Relaxed structures: CaSc2In3

Films of CaSc2In3 were cut with (110) or (101) faces. Each has the bulk's composition, and bare surfaces. Indices refer to the conventional cell of the ordered crystal (P4/mmm). On the cubic axes of the simpler crystal in which Ca and Sc aren't told apart, (110) is of the type {110} and (101) is of the type {310}. The in-plane lattice was held at the bulk's, and all atoms relaxed.

CaSc2In3 (P4/mmm), relaxed in PBEsol:
{"group": "P4/mmm", "cell": {"a": 3.577, "c": 10.957}, "sites": [["Ca", "1a", 0, 0, 0], ["In", "1d", 0.5, 0.5, 0.5], ["In", "2h", 0.5, 0.5, 0.1882], ["Sc", "2g", 0, 0, 0.3437]]}

The (110) surface of CaSc2In3 (P4/mmm), 10.1 Å film, relaxed in r2SCAN:
24
Lattice="11.0347 0 0 0 5.1259 0 0 0 20.6092" pbc="T T F"
Ca 0 2.563 6.101
In 5.517 0 6.286
In 2.21 0 6.461
In 8.825 0 6.461
Sc 3.865 2.563 6.502
Sc 7.169 2.563 6.502
In 1.984 2.563 8.934
In 9.05 2.563 8.934
Ca 0 0 9.001
In 5.517 2.563 9.012
Sc 3.753 0 9.11
Sc 7.282 0 9.11
Sc 3.753 2.563 11.499
Sc 7.282 2.563 11.499
In 5.517 0 11.597
Ca 0 2.563 11.608
In 1.984 0 11.675
In 9.05 0 11.675
Sc 3.865 0 14.108
Sc 7.169 0 14.108
In 2.21 2.563 14.148
In 8.825 2.563 14.148
In 5.517 2.563 14.323
Ca 0 0 14.508

The (110) surface of CaSc2In3 (P4/mmm), 10.1 Å film, relaxed in PBEsol:
24
Lattice="10.9185 0 0 0 5.0678 0 0 0 20.6092" pbc="T T F"
Ca 0 2.534 6.142
In 5.459 0 6.387
In 2.174 0 6.527
In 8.745 0 6.527
Sc 3.813 2.534 6.53
Sc 7.105 2.534 6.53
In 1.947 2.534 8.93
In 8.971 2.534 8.93
Ca 0 0 9.029
In 5.459 2.534 9.011
Sc 3.707 0 9.148
Sc 7.212 0 9.148
Sc 3.707 2.534 11.461
Sc 7.212 2.534 11.461
In 5.459 0 11.598
Ca 0 2.534 11.581
In 1.947 0 11.679
In 8.971 0 11.679
Sc 3.813 0 14.079
Sc 7.105 0 14.079
In 2.174 2.534 14.082
In 8.745 2.534 14.082
In 5.459 2.534 14.222
Ca 0 0 14.467

The (101) surface of CaSc2In3 (P4/mmm), 13.6 Å film, relaxed in r2SCAN:
24
Lattice="11.6147 0 0 0 3.6245 0 0 0 25.5625" pbc="T T F"
Sc 6.655 0 6.71
In 1.441 1.812 6.692
Ca 10.477 0 7.307
In 4.444 1.812 7.335
In 8.073 1.812 8.593
Sc 2.543 0 8.912
Sc 5.793 0 9.805
In 0.243 1.812 9.788
Ca 9.354 0 11.052
In 3.658 1.812 11.128
Sc 1.303 0 12.099
In 6.749 1.812 12.118
In 10.811 1.812 13.445
Sc 4.643 0 13.463
In 2.288 1.812 14.434
Ca 8.207 0 14.511
Sc 0.153 0 15.757
In 5.703 1.812 15.775
Sc 3.403 0 16.651
In 9.488 1.812 16.97
In 1.502 1.812 18.227
Ca 7.084 0 18.256
Sc 10.906 0 18.852
In 4.506 1.812 18.87

The (101) surface of CaSc2In3 (P4/mmm), 13.6 Å film, relaxed in PBEsol:
24
Lattice="11.4915 0 0 0 3.5835 0 0 0 25.5625" pbc="T T F"
Sc 6.594 0 6.797
In 1.418 1.792 6.762
Ca 10.328 0 7.344
In 4.391 1.792 7.436
In 7.985 1.792 8.694
Sc 2.486 0 8.973
Sc 5.709 0 9.847
In 0.187 1.792 9.808
Ca 9.256 0 11.091
In 3.596 1.792 11.171
Sc 1.263 0 12.101
In 6.695 1.792 12.114
In 10.68 1.792 13.448
Sc 4.62 0 13.461
In 2.287 1.792 14.392
Ca 8.119 0 14.471
Sc 0.174 0 15.715
In 5.696 1.792 15.754
Sc 3.397 0 16.59
In 9.39 1.792 16.868
In 1.492 1.792 18.127
Ca 7.046 0 18.218
Sc 10.781 0 18.766
In 4.465 1.792 18.801
